Relaxed structures: Ta5Nb2C7

The amount of V in Ta5Nb2C7 was varied, by putting it in place of one Ta atom (site 2 of 3) in cells of 42 and 14 atoms. In each cell the atoms and the lattice relaxed.

Ta5Nb2C7 (R-3m), relaxed in PBEsol:
{"group": "R-3m", "cell": {"a": 3.142, "c": 53.867}, "sites": [["C", "3a", 0, 0, 0], ["C", "6c", 0, 0, 0.1431], ["C", "6c", 0, 0, 0.2858], ["C", "6c", 0, 0, 0.4282], ["Nb", "6c", 0, 0, 0.2144], ["Ta", "3b", 0, 0, 0.5], ["Ta", "6c", 0, 0, 0.0715], ["Ta", "6c", 0, 0, 0.3571]]}

Ta5Nb2C7 (R-3m), relaxed in r2SCAN+SOC:
{"group": "R-3m", "cell": {"a": 3.158, "c": 54.162}, "sites": [["C", "3a", 0, 0, 0], ["C", "6c", 0, 0, 0.1432], ["C", "6c", 0, 0, 0.2858], ["C", "6c", 0, 0, 0.428], ["Nb", "6c", 0, 0, 0.2144], ["Ta", "3b", 0, 0, 0.5], ["Ta", "6c", 0, 0, 0.0714], ["Ta", "6c", 0, 0, 0.357]]}

Ta5Nb2C7 (R-3m), relaxed in HSEsol:
{"group": "R-3m", "cell": {"a": 3.132, "c": 53.688}, "sites": [["C", "3a", 0, 0, 0], ["C", "6c", 0, 0, 0.1431], ["C", "6c", 0, 0, 0.2857], ["C", "6c", 0, 0, 0.4283], ["Nb", "6c", 0, 0, 0.2144], ["Ta", "3b", 0, 0, 0.5], ["Ta", "6c", 0, 0, 0.0715], ["Ta", "6c", 0, 0, 0.357]]}

Ta5Nb2C7 (R-3m), relaxed in HSE06:
{"group": "R-3m", "cell": {"a": 3.147, "c": 53.949}, "sites": [["C", "3a", 0, 0, 0], ["C", "6c", 0, 0, 0.1431], ["C", "6c", 0, 0, 0.2857], ["C", "6c", 0, 0, 0.4282], ["Nb", "6c", 0, 0, 0.2144], ["Ta", "3b", 0, 0, 0.5], ["Ta", "6c", 0, 0, 0.0716], ["Ta", "6c", 0, 0, 0.357]]}

V substituting for Ta (site 2 of 3) in Ta5Nb2C7 (R-3m), 6.67% V, relaxed in r2SCAN:
42
Lattice="0.0002 -5.4607 0 -4.7293 2.7305 -0.0001 1.5762 -0.91 -18.002" pbc="T T T"
C 0 -3.625 -17.974
C -1.563 -0.918 -17.975
C 1.562 -0.918 -17.974
V 0 -1.82 -16.754
Ta -3.152 -1.818 -16.723
Ta -1.578 0.909 -16.723
C -1.563 -2.723 -15.462
C -3.166 0.008 -15.461
C 0 -0.015 -15.462
Ta 0 -3.623 -14.173
Ta -1.561 -0.919 -14.172
Ta -3.168 1.811 -14.174
C -1.576 -4.549 -12.911
C -3.154 -1.821 -12.911
C 0 -1.82 -12.915
Nb -1.573 -2.727 -11.596
Nb -3.157 0.003 -11.598
Nb -0.001 -0.005 -11.596
C -3.151 -3.639 -10.277
C 0 -3.643 -10.277
C -1.578 -0.909 -10.277
Ta -3.152 -1.82 -9.01
Ta 0.001 -1.821 -9.007
Ta -1.577 0.909 -9.01
C 0.001 -5.46 -7.736
C -1.577 -2.731 -7.736
C -3.154 0.001 -7.736
Nb 0 -3.639 -6.408
Nb -1.577 -0.91 -6.413
Nb -3.154 1.82 -6.409
C -1.576 -4.548 -5.102
C -3.155 -1.822 -5.102
C 0.002 -1.821 -5.102
Ta -1.576 -2.726 -3.849
Ta -3.148 -0.002 -3.848
Ta -0.004 -0.002 -3.849
C -3.152 -3.639 -2.545
C 0 -3.641 -2.545
C -1.576 -0.91 -2.538
Ta -3.139 -1.811 -1.238
Ta -0.014 -1.812 -1.241
Ta -1.577 0.894 -1.238

V substituting for Ta (site 2 of 3) in Ta5Nb2C7 (R-3m), 6.67% V, relaxed in PBEsol:
42
Lattice="-0.0007 -5.4299 0 -4.7013 2.7143 -0.0001 1.5669 -0.9047 -17.8953" pbc="T T T"
C -0.001 -3.597 -17.862
C -1.548 -0.916 -17.863
C 1.547 -0.916 -17.862
Ta -3.134 -1.809 -16.623
V 0 -1.81 -16.639
Ta -1.568 0.904 -16.623
C -1.548 -2.704 -15.373
C -3.155 0.011 -15.372
C 0 -0.023 -15.373
Ta -0.001 -3.607 -14.089
Ta -1.557 -0.911 -14.089
Ta -3.145 1.803 -14.089
C -1.568 -4.524 -12.826
C -3.135 -1.811 -12.826
C -0.001 -1.81 -12.832
Nb -1.564 -2.713 -11.526
Nb -3.138 0.002 -11.527
Nb 0 -0.004 -11.526
C -3.133 -3.619 -10.221
C -0.001 -3.622 -10.221
C -1.569 -0.904 -10.221
Ta -3.134 -1.81 -8.956
Ta 0 -1.81 -8.955
Ta -1.567 0.904 -8.956
C 0 -5.429 -7.686
C -1.568 -2.716 -7.686
C -3.135 0 -7.686
Nb -0.001 -3.617 -6.376
Nb -1.566 -0.906 -6.378
Nb -3.137 1.808 -6.376
C -1.567 -4.523 -5.081
C -3.136 -1.812 -5.081
C 0.001 -1.811 -5.08
Ta -1.566 -2.712 -3.824
Ta -3.132 -0.002 -3.824
Ta -0.002 -0.003 -3.824
C -3.134 -3.619 -2.531
C -0.001 -3.621 -2.531
C -1.567 -0.905 -2.525
Ta -3.124 -1.804 -1.236
Ta -0.011 -1.804 -1.236
Ta -1.568 0.892 -1.236

V substituting for Ta (site 2 of 3) in Ta5Nb2C7 (R-3m), 6.67% V, relaxed in r2SCAN+SOC:
42
Lattice="0.0001 -5.4588 0 -4.7277 2.7295 -0.0001 1.5757 -0.9097 -17.9973" pbc="T T T"
C 0 -3.624 -17.969
C -1.563 -0.917 -17.97
C 1.562 -0.917 -17.969
Ta -3.151 -1.818 -16.719
V 0 -1.82 -16.749
Ta -1.577 0.908 -16.719
C -1.562 -2.722 -15.458
C -3.165 0.008 -15.457
C 0 -0.015 -15.458
Ta 0 -3.621 -14.171
Ta -1.561 -0.919 -14.169
Ta -3.167 1.811 -14.171
C -1.576 -4.548 -12.909
C -3.153 -1.82 -12.909
C 0 -1.819 -12.913
Nb -1.572 -2.726 -11.594
Nb -3.156 0.003 -11.595
Nb -0.001 -0.005 -11.594
C -3.15 -3.638 -10.273
C 0 -3.641 -10.273
C -1.578 -0.909 -10.273
Ta -3.151 -1.819 -9.008
Ta 0.001 -1.82 -9.005
Ta -1.576 0.909 -9.008
C 0.001 -5.458 -7.734
C -1.576 -2.73 -7.734
C -3.153 0.001 -7.735
Nb 0 -3.638 -6.407
Nb -1.576 -0.909 -6.411
Nb -3.153 1.819 -6.407
C -1.576 -4.547 -5.099
C -3.154 -1.821 -5.1
C 0.002 -1.821 -5.099
Ta -1.576 -2.725 -3.847
Ta -3.147 -0.002 -3.846
Ta -0.004 -0.002 -3.847
C -3.151 -3.638 -2.544
C 0 -3.64 -2.544
C -1.576 -0.91 -2.537
Ta -3.138 -1.811 -1.238
Ta -0.014 -1.811 -1.24
Ta -1.576 0.893 -1.238

V substituting for Ta (site 2 of 3) in Ta5Nb2C7 (R-3m), 6.67% V, relaxed in HSEsol:
42
Lattice="0.0009 -5.4112 0.0001 -4.6876 2.7064 -0.0002 1.5621 -0.9019 -17.8327" pbc="T T T"
C 0 -3.586 -17.799
C -1.546 -0.911 -17.801
C 1.544 -0.912 -17.799
Ta -3.124 -1.801 -16.561
V -0.002 -1.802 -16.612
Ta -1.564 0.9 -16.561
C -1.545 -2.696 -15.317
C -3.142 0.01 -15.315
C 0 -0.02 -15.317
Ta 0.001 -3.59 -14.036
Ta -1.546 -0.911 -14.034
Ta -3.14 1.796 -14.036
C -1.561 -4.508 -12.78
C -3.126 -1.804 -12.78
C 0 -1.804 -12.785
Nb -1.556 -2.701 -11.486
Nb -3.131 0.004 -11.488
Nb -0.001 -0.007 -11.486
C -3.123 -3.606 -10.186
C 0.001 -3.609 -10.186
C -1.564 -0.901 -10.186
Ta -3.124 -1.802 -8.927
Ta 0.001 -1.804 -8.922
Ta -1.563 0.901 -8.927
C 0.001 -5.41 -7.658
C -1.562 -2.706 -7.658
C -3.126 0.001 -7.659
Nb -1.564 -0.901 -6.354
Nb 0.002 -3.606 -6.349
Nb -3.125 1.803 -6.349
C -1.562 -4.507 -5.064
C -3.127 -1.805 -5.064
C 0.002 -1.805 -5.064
Ta -1.563 -2.701 -3.819
Ta -3.12 -0.002 -3.817
Ta -0.004 -0.002 -3.819
C -3.124 -3.606 -2.524
C 0 -3.608 -2.524
C -1.562 -0.902 -2.514
Ta -3.116 -1.798 -1.223
Ta -0.008 -1.799 -1.226
Ta -1.563 0.892 -1.223

V substituting for Ta (site 2 of 3) in Ta5Nb2C7 (R-3m), 6.67% V, relaxed in HSE06:
42
Lattice="0.0011 -5.4381 0 -4.7112 2.72 0 1.5705 -0.9067 -17.9217" pbc="T T T"
C 0.001 -3.608 -17.89
C -1.556 -0.914 -17.892
C 1.555 -0.915 -17.89
V -0.002 -1.812 -16.7
Ta -3.139 -1.81 -16.643
Ta -1.572 0.904 -16.643
C -1.555 -2.711 -15.391
C -3.154 0.009 -15.389
C 0.001 -0.017 -15.391
Ta 0.001 -3.606 -14.105
Ta -1.551 -0.917 -14.102
Ta -3.157 1.803 -14.105
C -1.569 -4.53 -12.844
C -3.141 -1.813 -12.844
C 0.001 -1.813 -12.848
Nb -1.563 -2.714 -11.543
Nb -3.147 0.004 -11.545
Nb -0.001 -0.008 -11.543
C -3.138 -3.624 -10.235
C 0.001 -3.628 -10.235
C -1.572 -0.905 -10.235
Ta -3.139 -1.812 -8.972
Ta 0.001 -1.813 -8.966
Ta -1.57 0.906 -8.972
C 0.002 -5.437 -7.698
C -1.57 -2.72 -7.698
C -3.141 0.001 -7.698
Nb 0.001 -3.625 -6.381
Nb -1.57 -0.906 -6.386
Nb -3.141 1.813 -6.381
C -1.569 -4.529 -5.089
C -3.142 -1.813 -5.089
C 0.003 -1.814 -5.089
Ta -1.57 -2.714 -3.84
Ta -3.136 -0.002 -3.838
Ta -0.005 -0.002 -3.84
C -3.139 -3.624 -2.538
C 0 -3.626 -2.538
C -1.57 -0.906 -2.527
Ta -3.13 -1.806 -1.228
Ta -0.009 -1.807 -1.233
Ta -1.571 0.895 -1.228

V substituting for Ta (site 2 of 3) in Ta5Nb2C7 (R-3m), 20% V, relaxed in r2SCAN:
14
Lattice="-3.1399 0 0 1.5699 -2.7192 0 1.5699 0.9064 17.8179" pbc="T T T"
C 0 0 0.107
V -1.57 -0.906 1.257
C 0 -1.813 2.436
Ta 0 0 3.684
C -1.57 -0.906 4.969
Nb 0 -1.813 6.306
C 0 0 7.614
Ta -1.57 -0.906 8.875
C 0 -1.813 10.162
Nb 0 0 11.5
C 1.57 -0.906 12.801
Ta 0 -1.813 14.047
C 0 0 15.37
Ta 1.57 -0.906 16.69

V substituting for Ta (site 2 of 3) in Ta5Nb2C7 (R-3m), 20% V, relaxed in PBEsol:
14
Lattice="-3.1207 0 0 1.5604 -2.7026 0 1.5604 0.9009 17.714" pbc="T T T"
C 0 0 0.121
V -1.56 -0.901 1.255
C 0 -1.802 2.41
Ta 0 0 3.664
C -1.56 -0.901 4.944
Nb 0 -1.802 6.264
C 0 0 7.561
Ta -1.56 -0.901 8.827
C 0 -1.802 10.107
Nb 0 0 11.425
C 1.56 -0.901 12.719
Ta 0 -1.802 13.972
C 0 0 15.283
Ta 1.56 -0.901 16.588

V substituting for Ta (site 2 of 3) in Ta5Nb2C7 (R-3m), 20% V, relaxed in r2SCAN+SOC:
14
Lattice="-3.1388 0 0 1.5694 -2.7183 0 1.5694 0.9061 17.8153" pbc="T T T"
C 0 0 0.106
V -1.569 -0.906 1.256
C 0 -1.812 2.436
Ta 0 0 3.684
C -1.569 -0.906 4.967
Nb 0 -1.812 6.305
C 0 0 7.614
Ta -1.569 -0.906 8.874
C 0 -1.812 10.16
Nb 0 0 11.499
C 1.569 -0.906 12.8
Ta 0 -1.812 14.046
C 0 0 15.368
Ta 1.569 -0.906 16.687

V substituting for Ta (site 2 of 3) in Ta5Nb2C7 (R-3m), 20% V, relaxed in HSEsol:
14
Lattice="-3.11 0 0 1.555 -2.6933 0 1.555 0.8978 17.6317" pbc="T T T"
C 0 0 0.13
V -1.555 -0.898 1.244
C 0 -1.796 2.393
Ta 0 0 3.637
C -1.555 -0.898 4.915
Nb 0 -1.796 6.236
C 0 0 7.525
Ta -1.555 -0.898 8.777
C 0 -1.796 10.06
Nb 0 0 11.382
C 1.555 -0.898 12.66
Ta 0 -1.796 13.901
C 0 0 15.217
Ta 1.555 -0.898 16.529

V substituting for Ta (site 2 of 3) in Ta5Nb2C7 (R-3m), 20% V, relaxed in HSE06:
14
Lattice="-3.1261 0 0 1.563 -2.7072 0 1.563 0.9024 17.7192" pbc="T T T"
C 0 0 0.125
V -1.563 -0.902 1.249
C 0 -1.805 2.411
Ta 0 0 3.657
C -1.563 -0.902 4.94
Nb 0 -1.805 6.269
C 0 0 7.565
Ta -1.563 -0.902 8.82
C 0 -1.805 10.109
Nb 0 0 11.439
C 1.563 -0.902 12.723
Ta 0 -1.805 13.966
C 0 0 15.29
Ta 1.563 -0.902 16.611
